Relaxed structures: TiTaMo2Co12

One point defect at a time was put into TiTaMo2Co12: Ti-on-Mo antisite; Ta-on-Mo antisite. The perfect cell has 48 atoms. Its lattice was held, and the atoms relaxed.

TiTaMo2Co12 (P-6m2), relaxed in r2SCAN:
{"group": "P-6m2", "cell": {"a": 5.061, "c": 8.13}, "sites": [["Co", "3j", 0.3231, 0.1615, 0], ["Co", "3k", 0.3225, 0.1612, 0.5], ["Co", "6n", 0.158, 0.3159, 0.2484], ["Mo", "2i", "2/3", "1/3", 0.2487], ["Ta", "1d", "1/3", "2/3", 0.5], ["Ti", "1c", "1/3", "2/3", 0]]}

TiTaMo2Co12 (P-6m2), relaxed in PBEsol:
{"group": "P-6m2", "cell": {"a": 5.046, "c": 8.098}, "sites": [["Co", "3j", 0.3231, 0.1616, 0], ["Co", "3k", 0.3224, 0.1612, 0.5], ["Co", "6n", 0.1583, 0.3167, 0.2484], ["Mo", "2i", "2/3", "1/3", 0.2487], ["Ta", "1d", "1/3", "2/3", 0.5], ["Ti", "1c", "1/3", "2/3", 0]]}

A neutral Ti-on-Mo antisite in TiTaMo2Co12 (P-6m2), 48-atom cell, relaxed in r2SCAN:
{"group": "P31m", "cell": {"a": 8.765, "c": 8.13}, "sites": [["Co", "3c", 0, 0.173, 0.0011], ["Co", "3c", 0, 0.1733, 0.4986], ["Co", "3c", 0, 0.4918, 0.2484], ["Co", "3c", 0, 0.4918, 0.7517], ["Co", "6d", 0.1582, 0.3338, 0.2484], ["Co", "6d", 0.1586, 0.3349, 0.7517], ["Co", "6d", 0.1611, 0.495, 0.4997], ["Co", "6d", 0.1614, 0.4953, 0.0004], ["Mo", "1a", 0, 0, 0.2481], ["Mo", "2b", "1/3", "2/3", 0.2488], ["Mo", "2b", "1/3", "2/3", 0.7514], ["Ta", "3c", 0, 0.6677, 0.5009], ["Ti", "1a", 0, 0, 0.7502], ["Ti", "3c", 0, 0.6677, 0.9993]]}

A neutral Ti-on-Mo antisite in TiTaMo2Co12 (P-6m2), 48-atom cell, relaxed in PBEsol:
{"group": "P31m", "cell": {"a": 8.74, "c": 8.098}, "sites": [["Co", "3c", 0, 0.1728, 0.0011], ["Co", "3c", 0, 0.1733, 0.4987], ["Co", "3c", 0, 0.4922, 0.2484], ["Co", "3c", 0, 0.4922, 0.7518], ["Co", "6d", 0.1585, 0.3339, 0.2483], ["Co", "6d", 0.1589, 0.3348, 0.7518], ["Co", "6d", 0.1611, 0.4949, 0.4997], ["Co", "6d", 0.1614, 0.4953, 0.0003], ["Mo", "1a", 0, 0, 0.2483], ["Mo", "2b", "1/3", "2/3", 0.2488], ["Mo", "2b", "1/3", "2/3", 0.7513], ["Ta", "3c", 0, 0.6677, 0.5008], ["Ti", "1a", 0, 0, 0.7502], ["Ti", "3c", 0, 0.6677, 0.9994]]}

A neutral Ta-on-Mo antisite in TiTaMo2Co12 (P-6m2), 48-atom cell, relaxed in r2SCAN:
{"group": "P31m", "cell": {"a": 8.765, "c": 8.13}, "sites": [["Co", "3c", 0, 0.1743, 0.0023], ["Co", "3c", 0, 0.1746, 0.4975], ["Co", "3c", 0, 0.4918, 0.2485], ["Co", "3c", 0, 0.4923, 0.7517], ["Co", "6d", 0.1585, 0.3341, 0.2484], ["Co", "6d", 0.1592, 0.3366, 0.7516], ["Co", "6d", 0.1613, 0.4954, 0.4996], ["Co", "6d", 0.1615, 0.4957, 0.0005], ["Mo", "1a", 0, 0, 0.2482], ["Mo", "2b", "1/3", "2/3", 0.2487], ["Mo", "2b", "1/3", "2/3", 0.7514], ["Ta", "1a", 0, 0, 0.7505], ["Ta", "3c", 0, 0.6675, 0.5006], ["Ti", "3c", 0, 0.6676, 0.9995]]}

A neutral Ta-on-Mo antisite in TiTaMo2Co12 (P-6m2), 48-atom cell, relaxed in PBEsol:
{"group": "P31m", "cell": {"a": 8.74, "c": 8.098}, "sites": [["Co", "3c", 0, 0.1743, 0.0023], ["Co", "3c", 0, 0.1747, 0.4975], ["Co", "3c", 0, 0.4923, 0.2484], ["Co", "3c", 0, 0.4927, 0.7517], ["Co", "6d", 0.1589, 0.3342, 0.2484], ["Co", "6d", 0.1595, 0.3366, 0.7517], ["Co", "6d", 0.1612, 0.4954, 0.4996], ["Co", "6d", 0.1615, 0.4957, 0.0005], ["Mo", "1a", 0, 0, 0.2483], ["Mo", "2b", "1/3", "2/3", 0.2488], ["Mo", "2b", "1/3", "2/3", 0.7513], ["Ta", "1a", 0, 0, 0.7505], ["Ta", "3c", 0, 0.6675, 0.5006], ["Ti", "3c", 0, 0.6676, 0.9996]]}
